Relaxed structures: PbO

In PbO, a fraction x of the Pb atoms was replaced by Ba. Every composition used one cell of 16 atoms with 8 of these sites, and the atoms and the lattice relaxed.

PbO (P4/nmm), relaxed in HSE06+D3 (VASP):
{"group": "P4/nmm", "origin": 2, "cell": {"a": 3.971, "c": 5.223}, "sites": [["O", "2a", 0.25, 0.75, 0], ["Pb", "2c", 0.25, 0.25, 0.2262]]}

Ba3Pb5O8 (I4mm), unstable to distortion according to a learned potential, relaxed in rev-vdW-DF2 (VASP) (doubtful: it relaxed to a cell whose proportions differ from the given one's by over 8%):
{"group": "I4mm", "cell": {"a": 8.676, "c": 8.395}, "sites": [["Ba", "2a", 0, 0, 0.8288], ["Ba", "4b", 0, 0.5, 0.3462], ["O", "8d", 0, 0.2429, 0.5287], ["O", "8d", 0, 0.2526, 0.9958], ["Pb", "2a", 0, 0, 0.3965], ["Pb", "8c", 0.2365, 0.2365, 0.1211]]}

Ba3Pb5O8 (I4mm), unstable to distortion according to a learned potential, relaxed in r2SCAN+D3(BJ) (VASP):
{"group": "I4mm", "cell": {"a": 8.57, "c": 8.526}, "sites": [["Ba", "2a", 0, 0, 0.8245], ["Ba", "4b", 0, 0.5, 0.3463], ["O", "8d", 0, 0.2424, 0.5306], ["O", "8d", 0, 0.2517, 0.995], ["Pb", "2a", 0, 0, 0.4005], ["Pb", "8c", 0.235, 0.235, 0.1199]]}

Ba5Pb3O8 (I4mm), unstable to distortion according to a learned potential, relaxed in rev-vdW-DF2 (VASP):
{"group": "I4mm", "cell": {"a": 9.035, "c": 7.672}, "sites": [["Ba", "2a", 0, 0, 0.8968], ["Ba", "8c", 0.2455, 0.2455, 0.594], ["O", "8d", 0, 0.2425, 0.2604], ["O", "8d", 0, 0.2573, 0.7676], ["Pb", "2a", 0, 0, 0.3781], ["Pb", "4b", 0, 0.5, 0.3685]]}

Ba5Pb3O8 (I4mm), unstable to distortion according to a learned potential, relaxed in r2SCAN+D3(BJ) (VASP):
{"group": "I4mm", "cell": {"a": 8.985, "c": 7.674}, "sites": [["Ba", "2a", 0, 0, 0.8957], ["Ba", "8c", 0.2455, 0.2455, 0.5923], ["O", "8d", 0, 0.2419, 0.2617], ["O", "8d", 0, 0.2592, 0.7682], ["Pb", "2a", 0, 0, 0.3776], ["Pb", "4b", 0, 0.5, 0.3689]]}

Ba3PbO4 (P4mm), relaxed in HSE06+D3 (VASP):
{"group": "P4mm", "cell": {"a": 6.416, "c": 3.875}, "sites": [["Ba", "1b", 0.5, 0.5, 0.2941], ["Ba", "2c", 0, 0.5, 0.7064], ["O", "4d", 0.2482, 0.2482, 0.0191], ["Pb", "1a", 0, 0, 0.2168]]}

Ba3PbO4 (P4mm), relaxed in rev-vdW-DF2 (VASP):
{"group": "P4mm", "cell": {"a": 6.463, "c": 3.776}, "sites": [["Ba", "1b", 0.5, 0.5, 0.3135], ["Ba", "2c", 0, 0.5, 0.6931], ["O", "4d", 0.2506, 0.2506, 0.0199], ["Pb", "1a", 0, 0, 0.2207]]}

Ba3PbO4 (P4mm), relaxed in r2SCAN+D3(BJ) (VASP):
{"group": "P4mm", "cell": {"a": 6.438, "c": 3.771}, "sites": [["Ba", "1b", 0.5, 0.5, 0.3133], ["Ba", "2c", 0, 0.5, 0.69], ["O", "4d", 0.2494, 0.2494, 0.0213], ["Pb", "1a", 0, 0, 0.2216]]}

BaO (P4/nmm), relaxed in HSE06+D3 (VASP):
{"group": "P4/nmm", "origin": 2, "cell": {"a": 4.648, "c": 3.776}, "sites": [["Ba", "2c", 0.25, 0.25, 0.2863], ["O", "2a", 0.25, 0.75, 0]]}

BaO (P4/nmm), relaxed in rev-vdW-DF2 (VASP):
{"group": "P4/nmm", "origin": 2, "cell": {"a": 4.653, "c": 3.705}, "sites": [["Ba", "2c", 0.25, 0.25, 0.3004], ["O", "2a", 0.25, 0.75, 0]]}
